Orthorhombic Fe2GaN3 from first principles

The starting structure is that of FeN (F-43m), with 1/3 of the Fe replaced by Ga in one ordered arrangement.

We optimised the atoms and lattice with plane-wave PBE in Quantum ESPRESSO, keeping the symmetry. For comparison we relaxed it with the machine-learned potential PET-OMat-S.

Computing times, on virtual CPUs of a shared server
Method | k-points | One run
PBE (Quantum ESPRESSO) | 13×13×13 | 2.6 min on 8 CPUs
PET-OMat-S | n/a | under 1 s on 1 CPU
One run is the wall time to compute the 6-atom cell from scratch, at fixed geometry with those k-points, plus any analysis of its bands, orbitals and charges, which differs between methods.

The density of states is a broadened average over interpolated bands, and can be 20% or more from the value at the Fermi level itself. The properties listed below are for a state with no moment on Fe.

The crystal is orthorhombic (Imm2). Its primitive cell in extended XYZ format, in Å:
6
Lattice="-3.1014 0 0 0 0 -4.2132 1.5507 -4.7207 -2.1066" pbc="T T T"
N -1.551 -1.606 -0.97
N 0 -3.114 -3.077
N 0 0 -3.275
Fe 0 -1.666 -4.214
Fe -1.551 -3.054 -2.107
Ga -1.551 0 -2.157

At 0 K, PET-OMat-S finds no imaginary vibration in a supercell of 48 atoms.

Property | Method and value
Formation energy (eV/atom) | PBE gives −0.011, PET-OMat-S gives −0.072
Volume per atom (Å³) | PBE gives 10.28, PET-OMat-S gives 10.36
Bulk modulus (GPa) | PET-OMat-S gives 180
Density of states at E_F (states/eV per atom) | PBE gives 0.56

It has no band gap in PBE, and the states at the Fermi level are mainly Fe d.